Relaxed structures: MnFe2

Films of MnFe2 with (001) faces were cut to different thicknesses. Each has the bulk's composition, and bare surfaces. Indices refer to the conventional cell of the ordered crystal (Fmmm). On the cubic axes of the simpler crystal in which Mn and Fe aren't told apart, (001) is of the type {110}. The in-plane lattice was held at the bulk's, and all atoms relaxed.

The (001) surface of MnFe2 (Fmmm), 6.0 Å film, spin-polarized, relaxed in PBE (VASP):
3
Lattice="2.4342 -0.0033 0 -0.825 2.2901 0 0 0 17.0095" pbc="T T F"
Fe 0 0 6.545
Mn 0.805 1.143 8.505
Fe 0 0 10.465

The (001) surface of MnFe2 (Fmmm), 12.1 Å film, spin-polarized, relaxed in PBE (VASP):
6
Lattice="2.4342 -0.0033 0 -0.825 2.2901 0 0 0 23.0509" pbc="T T F"
Fe 0 0 6.548
Mn 0.805 1.143 8.512
Fe 0 0 10.514
Fe 0.805 1.143 12.536
Mn 0 0 14.539
Fe 0.805 1.143 16.503

The (001) surface of MnFe2 (Fmmm), 18.1 Å film, spin-polarized, relaxed in PBE (VASP):
9
Lattice="2.4342 -0.0033 0 -0.825 2.2901 0 0 0 29.0922" pbc="T T F"
Fe 0 0 6.546
Mn 0.805 1.143 8.507
Fe 0 0 10.511
Fe 0.805 1.143 12.534
Mn 0 0 14.546
Fe 0.805 1.143 16.559
Fe 0 0 18.582
Mn 0.805 1.143 20.585
Fe 0 0 22.546
